Relaxed structures: MgZnO2

The amount of Bi in MgZnO2 was varied, by putting it in place of one Zn atom (site 1 of 3) in cells of 48 and 24 atoms. In each cell the atoms and the lattice relaxed.

MgZnO2 (Pmm2), relaxed in PBEsol (VASP):
{"group": "Pmm2", "cell": {"a": 3.005, "b": 4.24, "c": 8.992}, "sites": [["Mg", "1a", 0, 0, 0.0007], ["Mg", "1d", 0.5, 0.5, 0.5004], ["Mg", "1d", 0.5, 0.5, 0.8318], ["O", "1b", 0, 0.5, 0.3363], ["O", "1b", 0, 0.5, 0.6666], ["O", "1b", 0, 0.5, 0.9955], ["O", "1c", 0.5, 0, 0.1632], ["O", "1c", 0.5, 0, 0.5005], ["O", "1c", 0.5, 0, 0.8378], ["Zn", "1a", 0, 0, 0.3326], ["Zn", "1a", 0, 0, 0.6688], ["Zn", "1d", 0.5, 0.5, 0.1656]]}

Bi substituting for Zn (site 1 of 3) in MgZnO2 (Pmm2), 8.33% Bi, relaxed in PBEsol (VASP):
{"group": "Fmm2", "cell": {"a": 8.604, "b": 12.209, "c": 18.292}, "sites": [["Bi", "4a", 0, 0, 0.3323], ["Mg", "4a", 0, 0, 0.5049], ["Mg", "4a", 0, 0, 0.9999], ["Mg", "8c", 0, 0.2495, 0.0028], ["Mg", "16e", 0.2428, 0.1289, 0.7468], ["Mg", "16e", 0.2439, 0.1283, 0.9193], ["O", "8b", 0.25, 0.25, 0.1667], ["O", "8b", 0.25, 0.25, 0.3338], ["O", "8b", 0.25, 0.25, 0.4989], ["O", "8c", 0, 0.1242, 0.0799], ["O", "8c", 0, 0.1246, 0.5826], ["O", "8c", 0, 0.125, 0.7493], ["O", "8c", 0, 0.1264, 0.9206], ["O", "8c", 0, 0.1299, 0.4248], ["O", "8c", 0, 0.136, 0.2453], ["O", "8d", 0.2341, 0, 0.8341], ["O", "8d", 0.2466, 0, 0.1698], ["O", "8d", 0.2495, 0, 0.497], ["Zn", "4a", 0, 0, 0.1603], ["Zn", "4a", 0, 0, 0.6665], ["Zn", "4a", 0, 0, 0.8337], ["Zn", "8c", 0, 0.2424, 0.8342], ["Zn", "8c", 0, 0.2487, 0.6631], ["Zn", "16e", 0.2496, 0.1245, 0.083]]}

Bi substituting for Zn (site 1 of 3) in MgZnO2 (Pmm2), 16.7% Bi, relaxed in PBEsol (VASP):
24
Lattice="-3.0756 4.3186 0 -3.0756 -4.3186 0 3.0756 0 9.411" pbc="T T T"
O -3.076 -2.163 0.002
O -3.076 2.163 0.002
Mg -3.076 0 0.125
Mg 0 0 0.069
O -4.614 0 1.542
O -1.538 0 1.542
Zn -1.538 -2.159 1.564
Zn -1.538 2.159 1.564
Zn -3.076 0 3.044
Zn 0 0 3.014
O -3.076 -2.181 3.136
O -3.076 2.181 3.136
Mg -1.538 -2.159 4.546
O -4.571 0 4.496
O -1.58 0 4.496
Mg -1.538 2.159 4.546
Zn -3.076 0 6.208
O 0 -2.344 6.292
Bi 0 0 6.297
O 0 2.344 6.292
Mg -1.538 -2.159 7.99
Mg -1.538 2.159 7.99
O -1.529 0 8.108
O 1.529 0 8.108
